Relaxed structures: ZrSnS3Se

One point defect at a time was put into ZrSnS3Se: S vacancy (site 2 of 3); Se vacancy; S-on-Sn antisite. The perfect cell has 24 atoms. Its lattice was held, and the atoms relaxed.

ZrSnS3Se (P3m1), relaxed in r2SCAN+D3(BJ) (VASP):
{"group": "P3m1", "cell": {"a": 3.695, "c": 12.022}, "sites": [["S", "1b", "1/3", "2/3", 0.4988], ["S", "1b", "1/3", "2/3", 0.9948], ["S", "1c", "2/3", "1/3", 0.7537], ["Se", "1a", 0, 0, 0.2466], ["Sn", "1a", 0, 0, 0.8741], ["Zr", "1c", "2/3", "1/3", 0.3821]]}

ZrSnS3Se (P3m1), relaxed in rev-vdW-DF2 (VASP):
{"group": "P3m1", "cell": {"a": 3.703, "c": 11.942}, "sites": [["S", "1b", "1/3", "2/3", 0.5004], ["S", "1b", "1/3", "2/3", 0.9978], ["S", "1c", "2/3", "1/3", 0.7504], ["Se", "1a", 0, 0, 0.2449], ["Sn", "1a", 0, 0, 0.8739], ["Zr", "1c", "2/3", "1/3", 0.3826]]}

A neutral S vacancy (site 2 of 3) in ZrSnS3Se (P3m1), 24-atom cell, relaxed in r2SCAN+D3(BJ) (VASP):
23
Lattice="3.6951 -6.4002 0 -7.3903 0 0 0 0 -12.0223" pbc="T T T"
S -3.874 -4.525 -12.002
S 0.172 -4.525 -12.002
S -5.546 -1 -11.923
Sn -1.851 -2.958 -11.137
Sn -5.546 -3.163 -10.533
Sn -3.539 -6.258 -10.259
Sn -0.163 -6.258 -10.259
S -1.851 -4.926 -9.064
S -3.698 -2.045 -9.138
S -0.004 -2.045 -9.138
S 1.844 -5.307 -8.99
S -3.69 -4.34 -5.968
S -0.012 -4.34 -5.968
S -5.546 -1.12 -5.977
S -1.851 -1.133 -5.984
Zr 1.844 -5.398 -4.571
Zr -3.701 -2.199 -4.593
Zr -0.001 -2.199 -4.593
Zr -1.851 -5.405 -4.539
Se 1.844 -3.26 -2.952
Se -1.851 -3.255 -2.93
Se -3.689 -0.08 -2.941
Se -0.013 -0.08 -2.941

A neutral S vacancy (site 2 of 3) in ZrSnS3Se (P3m1), 24-atom cell, relaxed in rev-vdW-DF2 (VASP):
23
Lattice="3.7032 -6.4142 0 -7.4065 0 0 0 0 -11.9421" pbc="T T T"
S -5.558 -1.001 -11.878
Sn -1.855 -2.965 -11.1
Sn -5.558 -3.166 -10.463
Sn -3.551 -6.267 -10.185
Sn -0.159 -6.267 -10.185
S -1.855 -4.908 -8.986
S -3.693 -2.054 -9.049
S -0.017 -2.054 -9.049
S 1.848 -5.302 -8.883
S -5.558 -1.122 -5.953
S -1.855 -1.138 -5.96
S -3.697 -4.353 -5.941
S -0.013 -4.353 -5.941
Zr -3.71 -2.206 -4.567
Zr 0 -2.206 -4.567
Zr -1.855 -5.421 -4.507
Zr 1.848 -5.411 -4.541
Se -1.855 -3.261 -2.885
Se 1.848 -3.268 -2.908
Se -3.696 -0.084 -2.895
Se -0.014 -0.084 -2.895
S -3.894 -4.548 -0.026
S 0.184 -4.548 -0.026

A neutral Se vacancy in ZrSnS3Se (P3m1), 24-atom cell, spin-polarized, relaxed in r2SCAN+D3(BJ) (VASP):
{"group": "P3m1", "cell": {"a": 7.39, "c": 12.022}, "sites": [["S", "1a", 0, 0, 0.5043], ["S", "1a", 0, 0, 0.994], ["S", "1c", "2/3", "1/3", 0.753], ["S", "3d", 0.0004, 0.5002, 0.4977], ["S", "3d", 0.0012, 0.5006, 0.9941], ["S", "3d", 0.1664, 0.3328, 0.7524], ["Se", "3d", 0.3288, 0.1644, 0.2463], ["Sn", "1b", "1/3", "2/3", 0.8723], ["Sn", "3d", 0.3332, 0.1666, 0.8735], ["Zr", "1c", "2/3", "1/3", 0.38], ["Zr", "3d", 0.1628, 0.3255, 0.3866]]}

A neutral Se vacancy in ZrSnS3Se (P3m1), 24-atom cell, spin-polarized, relaxed in rev-vdW-DF2 (VASP):
{"group": "P3m1", "cell": {"a": 7.406, "c": 11.942}, "sites": [["S", "1b", "1/3", "2/3", 0.7496], ["S", "1c", "2/3", "1/3", 0.5057], ["S", "1c", "2/3", "1/3", 0.9974], ["S", "3d", 0.1656, 0.3311, 0.4983], ["S", "3d", 0.1658, 0.3316, 0.9975], ["S", "3d", 0.3334, 0.1667, 0.7493], ["Se", "3d", 0.5023, 0.0047, 0.2443], ["Sn", "1a", 0, 0, 0.8725], ["Sn", "3d", 0.5, 0, 0.8736], ["Zr", "1b", "1/3", "2/3", 0.3808], ["Zr", "3d", 0.3436, 0.1718, 0.3867]]}

A neutral S-on-Sn antisite in ZrSnS3Se (P3m1), 24-atom cell, relaxed in r2SCAN+D3(BJ) (VASP):
24
Lattice="3.6951 -6.4002 0 -7.3903 0 0 0 0 -12.0223" pbc="T T T"
S -3.504 -4.394 -11.903
S 0.207 -4.142 -11.905
S -5.562 -0.83 -11.903
S -3.211 -6.116 -10.756
Sn 0.215 -6.375 -10.581
Sn -1.723 -3.018 -10.581
Sn 1.716 -3.271 -10.066
S -1.956 -5.391 -9.242
S -3.692 -2.126 -9.102
S 1.765 -5.415 -8.923
S -0.117 -2.157 -8.923
S -3.767 -4.297 -6.013
S -0.069 -4.302 -6
S -5.609 -1.106 -6.013
S -1.912 -1.099 -5.996
Zr -1.916 -5.368 -4.621
Zr 1.78 -5.366 -4.597
Zr -3.755 -2.163 -4.605
Zr -0.066 -2.168 -4.597
Se -1.914 -3.242 -2.978
Se 1.79 -3.228 -2.967
Se -3.769 -0.029 -2.978
Se -0.065 -0.033 -2.979
S -2.027 -1.165 -0.137

A neutral S-on-Sn antisite in ZrSnS3Se (P3m1), 24-atom cell, relaxed in rev-vdW-DF2 (VASP):
24
Lattice="3.7032 -6.4142 0 -7.4065 0 0 0 0 -11.9421" pbc="T T T"
S 0.149 -4.185 -11.891
S -3.552 -4.411 -11.844
S -5.6 -0.864 -11.844
S -3.318 -6.187 -10.602
Sn 0.201 -6.383 -10.493
Sn -1.729 -3.041 -10.493
Sn 1.786 -3.24 -10.139
S -1.965 -5.405 -9.117
S -3.669 -2.113 -8.995
S 1.825 -5.378 -8.877
S -0.046 -2.137 -8.877
S -3.778 -4.306 -5.984
S -0.072 -4.313 -5.978
S -5.623 -1.111 -5.984
S -1.918 -1.102 -5.973
Zr -1.924 -5.382 -4.591
Zr 1.781 -5.378 -4.567
Zr -3.763 -2.168 -4.577
Zr -0.068 -2.176 -4.567
Se -1.922 -3.25 -2.929
Se 1.79 -3.237 -2.919
Se -3.78 -0.032 -2.929
Se -0.069 -0.035 -2.935
S -1.981 -1.139 -0.14
